SnSiO4 (P-6m2)

This crystal was built from GeSiO4 (P-6m2; itself made from SiO2 by substitution) by replacing Ge by Sn.

LDA: plane-wave DFT, gave the structure
HSE06: hybrid DFT, at the LDA geometry
SevenNet-0+D3(BJ): machine-learned potential, relaxed for itself

Computing times, on virtual CPUs of a shared Intel Xeon (Granite Rapids) server
Method | k-points | One run
LDA | 5×5×3 | 39 s on 1 CPU
r2SCAN+D3(BJ) | 5×5×3 | 21 s on 1 CPU
HSE06 | 3×3×2 | 91 s on 1 CPU
SevenNet-0+D3(BJ) | n/a | under 1 s on 1 CPU
One run is the wall time to compute the 12-atom cell from scratch, at fixed geometry with those k-points, plus any analysis of its bands, orbitals and charges, which differs between methods.

A machine-learned potential finds that this structure, once disturbed, distorts and gains at least 65 meV per atom.

The crystal is hexagonal (P-6m2). Its primitive cell in extended XYZ format, in Å:
12
Lattice="5.707 0 0 -2.8535 4.9424 0 0 0 9.315" pbc="T T T"
O -1.309 2.539 7.187
O 0 4.807 2.128
O 1.309 2.539 2.128
O 1.309 2.539 7.187
O 2.853 1.647 4.658
O 0 3.295 0
O -1.309 2.539 2.128
O 0 4.807 7.187
Si 0 3.295 1.601
Si 0 3.295 7.715
Sn 2.853 1.647 6.553
Sn 2.853 1.647 2.762

Si has 4 O at 1.60 Å; Sn has 4 O at 1.89 to 1.90 Å.

Property | Method and value
Band gap (eV) | LDA gives 2.89, HSE06 gives 4.87
Formation energy (eV/atom) | LDA gives −2.220, SevenNet-0+D3(BJ) gives −2.024
Volume per atom (Å³) | LDA gives 21.89, SevenNet-0+D3(BJ) gives 22.70
Harmonic-mean electron mass (m_e) | LDA gives 0.569
Highest TO phonon at Γ (cm⁻¹) | LDA gives 1198, SevenNet-0+D3(BJ) gives 1175

In LDA the gap is nearly direct; the valence edge is mainly O p; the conduction edge is mainly Sn s and O s.

At 0 K, LDA finds it unstable, with imaginary vibration at the zone centre (down to 118i cm⁻¹).